Relaxed structures: Hf3ZrCN3

In Hf3ZrCN3, every Zr atom was replaced by Ti, Nb or Ta. Each began in the structure of Hf3ZrCN3, and the atoms and the lattice relaxed within its symmetry.

Hf3ZrCN3 (P4/mmm), relaxed in PBEsol (our DFT code):
{"group": "P4/mmm", "cell": {"a": 3.214, "c": 9.091}, "sites": [["C", "1a", 0, 0, 0], ["Hf", "1d", 0.5, 0.5, 0.5], ["Hf", "2g", 0, 0, 0.2469], ["N", "1b", 0, 0, 0.5], ["N", "2h", 0.5, 0.5, 0.255], ["Zr", "1c", 0.5, 0.5, 0]]}

Hf3ZrCN3 (P4/mmm), relaxed in LDA (VASP):
{"group": "P4/mmm", "cell": {"a": 3.189, "c": 9.026}, "sites": [["C", "1a", 0, 0, 0], ["Hf", "1d", 0.5, 0.5, 0.5], ["Hf", "2g", 0, 0, 0.2479], ["N", "1b", 0, 0, 0.5], ["N", "2h", 0.5, 0.5, 0.2552], ["Zr", "1c", 0.5, 0.5, 0]]}

Hf3ZrCN3 (P4/mmm), relaxed in BEEF-vdW (VASP):
{"group": "P4/mmm", "cell": {"a": 3.242, "c": 9.177}, "sites": [["C", "1a", 0, 0, 0], ["Hf", "1d", 0.5, 0.5, 0.5], ["Hf", "2g", 0, 0, 0.2455], ["N", "1b", 0, 0, 0.5], ["N", "2h", 0.5, 0.5, 0.2564], ["Zr", "1c", 0.5, 0.5, 0]]}

Hf3ZrCN3 (P4/mmm), relaxed in r2SCAN+D3(BJ)-ATM+SOC (our DFT code):
{"group": "P4/mmm", "cell": {"a": 3.227, "c": 9.125}, "sites": [["C", "1a", 0, 0, 0], ["Hf", "1d", 0.5, 0.5, 0.5], ["Hf", "2g", 0, 0, 0.2456], ["N", "1b", 0, 0, 0.5], ["N", "2h", 0.5, 0.5, 0.2565], ["Zr", "1c", 0.5, 0.5, 0]]}

Hf3ZrCN3 (P4/mmm), relaxed in HSE06 (our DFT code):
{"group": "P4/mmm", "cell": {"a": 3.232, "c": 9.119}, "sites": [["C", "1a", 0, 0, 0], ["Hf", "1d", 0.5, 0.5, 0.5], ["Hf", "2g", 0, 0, 0.2442], ["N", "1b", 0, 0, 0.5], ["N", "2h", 0.5, 0.5, 0.2574], ["Zr", "1c", 0.5, 0.5, 0]]}

Hf3ZrCN3 (P4/mmm), relaxed in HISS (our DFT code):
{"group": "P4/mmm", "cell": {"a": 3.225, "c": 9.102}, "sites": [["C", "1a", 0, 0, 0], ["Hf", "1d", 0.5, 0.5, 0.5], ["Hf", "2g", 0, 0, 0.2431], ["N", "1b", 0, 0, 0.5], ["N", "2h", 0.5, 0.5, 0.2584], ["Zr", "1c", 0.5, 0.5, 0]]}

Hf3TiCN3 (P4/mmm), relaxed in PBEsol (our DFT code):
{"group": "P4/mmm", "cell": {"a": 3.149, "c": 8.984}, "sites": [["C", "1a", 0, 0, 0], ["Hf", "1d", 0.5, 0.5, 0.5], ["Hf", "2g", 0, 0, 0.2411], ["N", "1b", 0, 0, 0.5], ["N", "2h", 0.5, 0.5, 0.2483], ["Ti", "1c", 0.5, 0.5, 0]]}

Hf3TiCN3 (P4/mmm), relaxed in LDA (VASP):
{"group": "P4/mmm", "cell": {"a": 3.125, "c": 8.913}, "sites": [["C", "1a", 0, 0, 0], ["Hf", "1d", 0.5, 0.5, 0.5], ["Hf", "2g", 0, 0, 0.2419], ["N", "1b", 0, 0, 0.5], ["N", "2h", 0.5, 0.5, 0.2485], ["Ti", "1c", 0.5, 0.5, 0]]}

Hf3TiCN3 (P4/mmm), relaxed in BEEF-vdW (VASP):
{"group": "P4/mmm", "cell": {"a": 3.175, "c": 9.091}, "sites": [["C", "1a", 0, 0, 0], ["Hf", "1d", 0.5, 0.5, 0.5], ["Hf", "2g", 0, 0, 0.2391], ["N", "1b", 0, 0, 0.5], ["N", "2h", 0.5, 0.5, 0.2504], ["Ti", "1c", 0.5, 0.5, 0]]}

Hf3TiCN3 (P4/mmm), relaxed in r2SCAN+D3(BJ)-ATM+SOC (our DFT code):
{"group": "P4/mmm", "cell": {"a": 3.158, "c": 9.036}, "sites": [["C", "1a", 0, 0, 0], ["Hf", "1d", 0.5, 0.5, 0.5], ["Hf", "2g", 0, 0, 0.239], ["N", "1b", 0, 0, 0.5], ["N", "2h", 0.5, 0.5, 0.2503], ["Ti", "1c", 0.5, 0.5, 0]]}

Hf3TiCN3 (P4/mmm), relaxed in HSE06 (our DFT code):
{"group": "P4/mmm", "cell": {"a": 3.161, "c": 9.036}, "sites": [["C", "1a", 0, 0, 0], ["Hf", "1d", 0.5, 0.5, 0.5], ["Hf", "2g", 0, 0, 0.2399], ["N", "1b", 0, 0, 0.5], ["N", "2h", 0.5, 0.5, 0.2501], ["Ti", "1c", 0.5, 0.5, 0]]}

Hf3TiCN3 (P4/mmm), relaxed in HISS (our DFT code):
{"group": "P4/mmm", "cell": {"a": 3.153, "c": 9.021}, "sites": [["C", "1a", 0, 0, 0], ["Hf", "1d", 0.5, 0.5, 0.5], ["Hf", "2g", 0, 0, 0.2386], ["N", "1b", 0, 0, 0.5], ["N", "2h", 0.5, 0.5, 0.2514], ["Ti", "1c", 0.5, 0.5, 0]]}

Hf3NbCN3 (P4/mmm), relaxed in PBEsol (our DFT code):
{"group": "P4/mmm", "cell": {"a": 3.172, "c": 9.021}, "sites": [["C", "1a", 0, 0, 0], ["Hf", "1d", 0.5, 0.5, 0.5], ["Hf", "2g", 0, 0, 0.2444], ["N", "1b", 0, 0, 0.5], ["N", "2h", 0.5, 0.5, 0.2514], ["Nb", "1c", 0.5, 0.5, 0]]}

Hf3NbCN3 (P4/mmm), relaxed in LDA (VASP):
{"group": "P4/mmm", "cell": {"a": 3.153, "c": 8.967}, "sites": [["C", "1a", 0, 0, 0], ["Hf", "1d", 0.5, 0.5, 0.5], ["Hf", "2g", 0, 0, 0.2457], ["N", "1b", 0, 0, 0.5], ["N", "2h", 0.5, 0.5, 0.2527], ["Nb", "1c", 0.5, 0.5, 0]]}

Hf3NbCN3 (P4/mmm), relaxed in BEEF-vdW (VASP):
{"group": "P4/mmm", "cell": {"a": 3.199, "c": 9.117}, "sites": [["C", "1a", 0, 0, 0], ["Hf", "1d", 0.5, 0.5, 0.5], ["Hf", "2g", 0, 0, 0.2417], ["N", "1b", 0, 0, 0.5], ["N", "2h", 0.5, 0.5, 0.2537], ["Nb", "1c", 0.5, 0.5, 0]]}

Hf3NbCN3 (P4/mmm), relaxed in r2SCAN+D3(BJ)-ATM+SOC (our DFT code):
{"group": "P4/mmm", "cell": {"a": 3.185, "c": 9.067}, "sites": [["C", "1a", 0, 0, 0], ["Hf", "1d", 0.5, 0.5, 0.5], ["Hf", "2g", 0, 0, 0.2409], ["N", "1b", 0, 0, 0.5], ["N", "2h", 0.5, 0.5, 0.2545], ["Nb", "1c", 0.5, 0.5, 0]]}

Hf3NbCN3 (P4/mmm), relaxed in HSE06 (our DFT code):
{"group": "P4/mmm", "cell": {"a": 3.184, "c": 9.078}, "sites": [["C", "1a", 0, 0, 0], ["Hf", "1d", 0.5, 0.5, 0.5], ["Hf", "2g", 0, 0, 0.2398], ["N", "1b", 0, 0, 0.5], ["N", "2h", 0.5, 0.5, 0.2548], ["Nb", "1c", 0.5, 0.5, 0]]}

Hf3NbCN3 (P4/mmm), relaxed in HISS (our DFT code):
{"group": "P4/mmm", "cell": {"a": 3.177, "c": 9.065}, "sites": [["C", "1a", 0, 0, 0], ["Hf", "1d", 0.5, 0.5, 0.5], ["Hf", "2g", 0, 0, 0.2385], ["N", "1b", 0, 0, 0.5], ["N", "2h", 0.5, 0.5, 0.256], ["Nb", "1c", 0.5, 0.5, 0]]}

Hf3TaCN3 (P4/mmm), relaxed in PBEsol (our DFT code):
{"group": "P4/mmm", "cell": {"a": 3.17, "c": 9.002}, "sites": [["C", "1a", 0, 0, 0], ["Hf", "1d", 0.5, 0.5, 0.5], ["Hf", "2g", 0, 0, 0.2462], ["N", "1b", 0, 0, 0.5], ["N", "2h", 0.5, 0.5, 0.2493], ["Ta", "1c", 0.5, 0.5, 0]]}

Hf3TaCN3 (P4/mmm), relaxed in LDA (VASP):
{"group": "P4/mmm", "cell": {"a": 3.147, "c": 8.938}, "sites": [["C", "1a", 0, 0, 0], ["Hf", "1d", 0.5, 0.5, 0.5], ["Hf", "2g", 0, 0, 0.2472], ["N", "1b", 0, 0, 0.5], ["N", "2h", 0.5, 0.5, 0.2497], ["Ta", "1c", 0.5, 0.5, 0]]}

Hf3TaCN3 (P4/mmm), relaxed in BEEF-vdW (VASP):
{"group": "P4/mmm", "cell": {"a": 3.196, "c": 9.097}, "sites": [["C", "1a", 0, 0, 0], ["Hf", "1d", 0.5, 0.5, 0.5], ["Hf", "2g", 0, 0, 0.2446], ["N", "1b", 0, 0, 0.5], ["N", "2h", 0.5, 0.5, 0.2507], ["Ta", "1c", 0.5, 0.5, 0]]}

Hf3TaCN3 (P4/mmm), relaxed in r2SCAN+D3(BJ)-ATM+SOC (our DFT code):
{"group": "P4/mmm", "cell": {"a": 3.178, "c": 9.044}, "sites": [["C", "1a", 0, 0, 0], ["Hf", "1d", 0.5, 0.5, 0.5], ["Hf", "2g", 0, 0, 0.2445], ["N", "1b", 0, 0, 0.5], ["N", "2h", 0.5, 0.5, 0.2506], ["Ta", "1c", 0.5, 0.5, 0]]}

Hf3TaCN3 (P4/mmm), relaxed in HSE06 (our DFT code):
{"group": "P4/mmm", "cell": {"a": 3.18, "c": 9.052}, "sites": [["C", "1a", 0, 0, 0], ["Hf", "1d", 0.5, 0.5, 0.5], ["Hf", "2g", 0, 0, 0.2441], ["N", "1b", 0, 0, 0.5], ["N", "2h", 0.5, 0.5, 0.2505], ["Ta", "1c", 0.5, 0.5, 0]]}

Hf3TaCN3 (P4/mmm), relaxed in HISS (our DFT code):
{"group": "P4/mmm", "cell": {"a": 3.172, "c": 9.033}, "sites": [["C", "1a", 0, 0, 0], ["Hf", "1d", 0.5, 0.5, 0.5], ["Hf", "2g", 0, 0, 0.2431], ["N", "1b", 0, 0, 0.5], ["N", "2h", 0.5, 0.5, 0.2513], ["Ta", "1c", 0.5, 0.5, 0]]}

Hf3TiCN3 (P4/mmm), held on the lattice of Hf3ZrCN3, relaxed in r2SCAN (our DFT code):
{"group": "P4/mmm", "cell": {"a": 3.234, "c": 9.148}, "sites": [["C", "1a", 0, 0, 0], ["Hf", "1d", 0.5, 0.5, 0.5], ["Hf", "2g", 0, 0, 0.2381], ["N", "1b", 0, 0, 0.5], ["N", "2h", 0.5, 0.5, 0.2512], ["Ti", "1c", 0.5, 0.5, 0]]}

Hf3TiCN3 (P4/mmm), held on the lattice of Hf3ZrCN3, relaxed in PBEsol (our DFT code):
{"group": "P4/mmm", "cell": {"a": 3.214, "c": 9.091}, "sites": [["C", "1a", 0, 0, 0], ["Hf", "1d", 0.5, 0.5, 0.5], ["Hf", "2g", 0, 0, 0.2402], ["N", "1b", 0, 0, 0.5], ["N", "2h", 0.5, 0.5, 0.249], ["Ti", "1c", 0.5, 0.5, 0]]}

Hf3TiCN3 (P4/mmm), held on the lattice of Hf3ZrCN3, relaxed in LDA (VASP):
{"group": "P4/mmm", "cell": {"a": 3.189, "c": 9.027}, "sites": [["C", "1a", 0, 0, 0], ["Hf", "1d", 0.5, 0.5, 0.5], ["Hf", "2g", 0, 0, 0.241], ["N", "1b", 0, 0, 0.5], ["N", "2h", 0.5, 0.5, 0.2493], ["Ti", "1c", 0.5, 0.5, 0]]}

Hf3TiCN3 (P4/mmm), held on the lattice of Hf3ZrCN3, relaxed in BEEF-vdW (VASP):
{"group": "P4/mmm", "cell": {"a": 3.242, "c": 9.177}, "sites": [["C", "1a", 0, 0, 0], ["Hf", "1d", 0.5, 0.5, 0.5], ["Hf", "2g", 0, 0, 0.2384], ["N", "1b", 0, 0, 0.5], ["N", "2h", 0.5, 0.5, 0.2511], ["Ti", "1c", 0.5, 0.5, 0]]}

Hf3TiCN3 (P4/mmm), held on the lattice of Hf3ZrCN3, relaxed in r2SCAN+D3(BJ)-ATM+SOC (our DFT code):
{"group": "P4/mmm", "cell": {"a": 3.227, "c": 9.125}, "sites": [["C", "1a", 0, 0, 0], ["Hf", "1d", 0.5, 0.5, 0.5], ["Hf", "2g", 0, 0, 0.2383], ["N", "1b", 0, 0, 0.5], ["N", "2h", 0.5, 0.5, 0.251], ["Ti", "1c", 0.5, 0.5, 0]]}

Hf3TiCN3 (P4/mmm), held on the lattice of Hf3ZrCN3, relaxed in HSE06 (our DFT code):
{"group": "P4/mmm", "cell": {"a": 3.231, "c": 9.117}, "sites": [["C", "1a", 0, 0, 0], ["Hf", "1d", 0.5, 0.5, 0.5], ["Hf", "2g", 0, 0, 0.2371], ["N", "1b", 0, 0, 0.5], ["N", "2h", 0.5, 0.5, 0.2533], ["Ti", "1c", 0.5, 0.5, 0]]}

Hf3TiCN3 (P4/mmm), held on the lattice of Hf3ZrCN3, relaxed in HISS (our DFT code):
{"group": "P4/mmm", "cell": {"a": 3.225, "c": 9.101}, "sites": [["C", "1a", 0, 0, 0], ["Hf", "1d", 0.5, 0.5, 0.5], ["Hf", "2g", 0, 0, 0.2362], ["N", "1b", 0, 0, 0.5], ["N", "2h", 0.5, 0.5, 0.2544], ["Ti", "1c", 0.5, 0.5, 0]]}
